Computed properties of TiCo2Rh (P4/mmm)

TiCo2Rh was modelled from TiCo2Cu (P4/mmm) by replacing Cu by Rh.

Method
We optimised the atoms and lattice with plane-wave PBEsol in VASP, keeping the symmetry. We then ran the hybrid HSE06 (our DFT code) on the result. For comparison we relaxed it with the machine-learned potential MACE-MPA-0 and r2SCAN (our DFT code).

Computing times, on virtual CPUs of a shared Intel Xeon server
Method | k-points | One run
PBEsol (VASP) | 10×10×11 | not given
r2SCAN (our DFT code) | 10×10×11 | 37 s on 1 CPU
TM (VASP) | 10×10×11 | not given
HSE06 (our DFT code) | 10×10×10 | 39 s on 6 CPUs
RPA@PBEsol (VASP) | n/a | not given
MACE-MPA-0 | n/a | under 1 s on 1 CPU
PBEsol+DMFT (w2dynamics) | 10×10×10 | not given
One run is the wall time to compute the 4-atom cell from scratch, at fixed geometry with those k-points, plus any analysis of its bands, orbitals and charges, which differs between methods. The RPA's time for a cell covers about twenty starts of its program, on the primitive cell and several k-meshes, which count as one run. DMFT's k-points and times are for primitive cells, which can have fewer atoms, and one run covers its bands and all the iterations of its loop.

The properties listed below are for a state with no moment on Co. HSE06 tends to make a metal's bands too wide and its moments too large, so a GGA is often nearer to measurement. The density of states is a broadened average over interpolated bands, and can be 20% or more from the value at the Fermi level itself.

Structure
The crystal is tetragonal (P4/mmm). Its primitive cell in POSCAR format:
TiCo2Rh
1.0
3.6226 0 0
0 3.6226 0
0 0 3.6335
Ti Co Rh
1 2 1
Direct
0 0 0
0 0.5 0.5
0.5 0 0.5
0.5 0.5 0

Stability
At 0 K, r2SCAN finds no imaginary vibration at the zone centre, though MACE-MPA-0 finds a vibration that is very soft or unstable. The RPA's numerical error is about 5 meV per atom in a crystal with a clear gap and 15 in one without (40 in a magnetic metal), or at times three times that, so it doesn't resolve smaller differences. Its formation energies count from magnetic elements whose own energies can be 0.1 to 0.2 eV per atom off. In RPA@PBEsol (VASP), at the PBEsol geometry and so with some strain energy, this crystal's formation energy from the elements is −0.304 eV/atom.

Properties
Property | PBEsol | HSE06 | MACE-MPA-0 | r2SCAN
Formation energy (eV/atom) | −0.397 | n/a | −0.374 | −0.269
Volume per atom (Å³) | 11.92 | n/a | 12.67 | 12.10
Bulk modulus (GPa) | n/a | n/a | 182 | 241
Density of states within 0.4 eV of E_F (states/eV per atom) | 1.29 | 0.54 | n/a | 1.12
Shear modulus (GPa) | n/a | n/a | 84 | 128
Debye temperature from elasticity (K) | n/a | n/a | 442 | 537

It has no band gap in PBEsol, and the states at the Fermi level are mainly Co d. It has none in HSE06 either. Dynamical mean-field theory (PBEsol+DMFT in w2dynamics; U = 7.3 eV and J = 0.88 eV on Co d; U = 4.5 eV and J = 0.67 eV on Rh d; U = 3.7 eV and J = 0.57 eV on Ti d) describes the paramagnet at 600 K. Such results depend on U and J. The paramagnet is a Fermi liquid. It has a mass enhancement of 1.6 and no large unscreened d moment.